Relaxed structures: HfO2

A uniaxial stress strained HfO2 along [110]. Positive strain is tensile. The atoms and the rest of the lattice relaxed, so that the only stress is the imposed one.

HfO2 (P42/mnm), +1% uniaxial strain along [110], relaxed in PBEsol:
{"group": "Cmmm", "cell": {"a": 6.835, "b": 6.899, "c": 3.199}, "sites": [["Hf", "2a", 0, 0, 0], ["Hf", "2c", 0, 0.5, 0.5], ["O", "4h", 0.195, 0, 0.5], ["O", "4i", 0, 0.3047, 0]]}

HfO2 (P42/mnm), +2% uniaxial strain along [110], relaxed in PBEsol:
{"group": "Cmmm", "cell": {"a": 6.839, "b": 6.967, "c": 3.189}, "sites": [["Hf", "2a", 0, 0, 0], ["Hf", "2c", 0, 0.5, 0.5], ["O", "4h", 0.195, 0, 0.5], ["O", "4i", 0, 0.3046, 0]]}

HfO2 (P42/mnm), +3% uniaxial strain along [110], relaxed in PBEsol:
{"group": "Cmmm", "cell": {"a": 6.843, "b": 7.036, "c": 3.18}, "sites": [["Hf", "2a", 0, 0, 0], ["Hf", "2c", 0, 0.5, 0.5], ["O", "4h", 0.1949, 0, 0.5], ["O", "4i", 0, 0.3046, 0]]}

HfO2 (P42/mnm), +3% uniaxial strain along [110], other dimensions held, relaxed in PBEsol:
{"group": "Cmmm", "cell": {"a": 6.831, "b": 7.036, "c": 3.21}, "sites": [["Hf", "2a", 0, 0, 0], ["Hf", "2c", 0, 0.5, 0.5], ["O", "4h", 0.1943, 0, 0.5], ["O", "4i", 0, 0.3051, 0]]}
